Relaxed structures: Ga4N2PAs

Biaxial strain was applied to Ga4N2PAs in the (010) plane. Positive strain is tensile. Indices refer to the conventional cell of the ordered crystal (Pm). On the hexagonal axes of the simpler crystal in which P and As aren't told apart, (010) is of the type {11-20}. The atoms and the rest of the lattice relaxed, so that the only stress is the imposed one.

Ga4N2PAs (Pm), +0.8% biaxial strain in the (010) plane, relaxed in PBEsol (VASP):
{"group": "Pm", "cell": {"a": 5.977, "b": 3.506, "c": 6.195, "beta": 90.03}, "sites": [["As", "1a", 0.6343, 0, 0.8386], ["Ga", "1a", 0.0442, 0, 0.8314], ["Ga", "1a", 0.4542, 0, 0.1743], ["Ga", "1b", 0.0305, 0.5, 0.332], ["Ga", "1b", 0.4546, 0.5, 0.6577], ["N", "1a", 0.1259, 0, 0.1685], ["N", "1b", 0.1275, 0.5, 0.6628], ["P", "1b", 0.6289, 0.5, 0.3347]]}

Ga4N2PAs (Pm), +1.6% biaxial strain in the (010) plane, relaxed in PBEsol (VASP):
{"group": "Pm", "cell": {"a": 6.024, "b": 3.483, "c": 6.244, "beta": 90.03}, "sites": [["As", "1a", 0.6343, 0, 0.8409], ["Ga", "1a", 0.0439, 0, 0.8302], ["Ga", "1a", 0.4537, 0, 0.1741], ["Ga", "1b", 0.0303, 0.5, 0.3307], ["Ga", "1b", 0.454, 0.5, 0.657], ["N", "1a", 0.1267, 0, 0.1681], ["N", "1b", 0.1284, 0.5, 0.6623], ["P", "1b", 0.6287, 0.5, 0.3367]]}

Ga4N2PAs (Pm), +2.4% biaxial strain in the (010) plane, relaxed in PBEsol (VASP):
{"group": "Pm", "cell": {"a": 6.071, "b": 3.46, "c": 6.294, "beta": 90.03}, "sites": [["As", "1a", 0.6344, 0, 0.8431], ["Ga", "1a", 0.0437, 0, 0.8288], ["Ga", "1a", 0.4531, 0, 0.1741], ["Ga", "1b", 0.0302, 0.5, 0.3292], ["Ga", "1b", 0.4534, 0.5, 0.6562], ["N", "1a", 0.1274, 0, 0.168], ["N", "1b", 0.1293, 0.5, 0.6621], ["P", "1b", 0.6285, 0.5, 0.3385]]}

Ga4N2PAs (Pm), +2.4% biaxial strain in the (010) plane, other dimensions held, relaxed in PBEsol (VASP):
{"group": "Pm", "cell": {"a": 6.071, "b": 3.526, "c": 6.294, "beta": 90.03}, "sites": [["As", "1a", 0.6328, 0, 0.84], ["Ga", "1a", 0.0436, 0, 0.8299], ["Ga", "1a", 0.4541, 0, 0.1743], ["Ga", "1b", 0.0307, 0.5, 0.3306], ["Ga", "1b", 0.4543, 0.5, 0.6573], ["N", "1a", 0.1277, 0, 0.1688], ["N", "1b", 0.1294, 0.5, 0.6629], ["P", "1b", 0.6273, 0.5, 0.3361]]}
